Relaxed structures: WSeTe

The Se and Te atoms of WSeTe were arranged in different patterns on the sites that they share. All patterns used one cell of 12 atoms with 8 of these sites, and the atoms and the lattice relaxed.

WSeTe (C2/m), C2/m order with 65% unlike pairs, relaxed in r2SCAN+D3(BJ) (VASP):
{"group": "C2/m", "cell": {"a": 28.131, "b": 3.413, "c": 5.891, "beta": 99.88}, "sites": [["Se", "4i", 0.0668, 0, 0.7447], ["Se", "4i", 0.1823, 0.5, 0.3401], ["Te", "4i", 0.0565, 0.5, 0.2384], ["Te", "4i", 0.1919, 0, 0.8477], ["W", "4i", 0.1243, 0, 0.4585], ["W", "4i", 0.1244, 0.5, 0.9604]]}

WSeTe (C2/m), C2/m order with 65% unlike pairs, relaxed in rev-vdW-DF2 (VASP):
{"group": "C2/m", "cell": {"a": 28.135, "b": 3.417, "c": 5.891, "beta": 99.87}, "sites": [["Se", "4i", 0.0659, 0, 0.7437], ["Se", "4i", 0.1831, 0.5, 0.3404], ["Te", "4i", 0.0557, 0.5, 0.2377], ["Te", "4i", 0.1925, 0, 0.8479], ["W", "4i", 0.1243, 0.5, 0.9601], ["W", "4i", 0.1243, 0, 0.4581]]}

WSeTe (C2/m), C2/m order with 55% unlike pairs, relaxed in r2SCAN+D3(BJ) (VASP):
{"group": "C2/m", "cell": {"a": 27.995, "b": 3.419, "c": 5.911, "beta": 100.83}, "sites": [["Se", "4i", 0.0647, 0.5, 0.2403], ["Se", "4i", 0.1849, 0.5, 0.3491], ["Te", "4i", 0.0587, 0, 0.7336], ["Te", "4i", 0.1908, 0, 0.8491], ["W", "4i", 0.1246, 0, 0.4485], ["W", "4i", 0.125, 0.5, 0.9709]]}

WSeTe (C2/m), C2/m order with 55% unlike pairs, relaxed in rev-vdW-DF2 (VASP):
{"group": "C2/m", "cell": {"a": 27.998, "b": 3.421, "c": 5.911, "beta": 100.81}, "sites": [["Se", "4i", 0.0639, 0.5, 0.2393], ["Se", "4i", 0.1856, 0.5, 0.3495], ["Te", "4i", 0.0578, 0, 0.733], ["Te", "4i", 0.1916, 0, 0.8495], ["W", "4i", 0.1246, 0, 0.4485], ["W", "4i", 0.125, 0.5, 0.9704]]}

WSeTe (P-6m2), relaxed in r2SCAN+D3(BJ) (VASP):
{"group": "P-6m2", "cell": {"a": 3.411, "c": 13.624}, "sites": [["Se", "2i", "2/3", "1/3", 0.3805], ["Te", "2g", 0, 0, 0.1358], ["W", "1b", 0, 0, 0.5], ["W", "1e", "2/3", "1/3", 0]]}

WSeTe (P-3m1), C2/m order with 10% unlike pairs, relaxed in r2SCAN+D3(BJ) (VASP):
{"group": "P-3m1", "cell": {"a": 3.415, "c": 13.62}, "sites": [["Se", "2d", "1/3", "2/3", 0.6163], ["Te", "2d", "1/3", "2/3", 0.8711], ["W", "2d", "1/3", "2/3", 0.2653]]}

WSeTe (started in P-3m1), C2/m order with 10% unlike pairs, relaxed in rev-vdW-DF2 (VASP):
{"group": "C2/m", "cell": {"a": 5.921, "b": 3.418, "c": 13.617, "beta": 90.0}, "sites": [["Se", "4i", 0.1667, 0, 0.1153], ["Te", "4i", 0.1667, 0, 0.3733], ["W", "4i", 0.1666, 0, 0.7648]]}
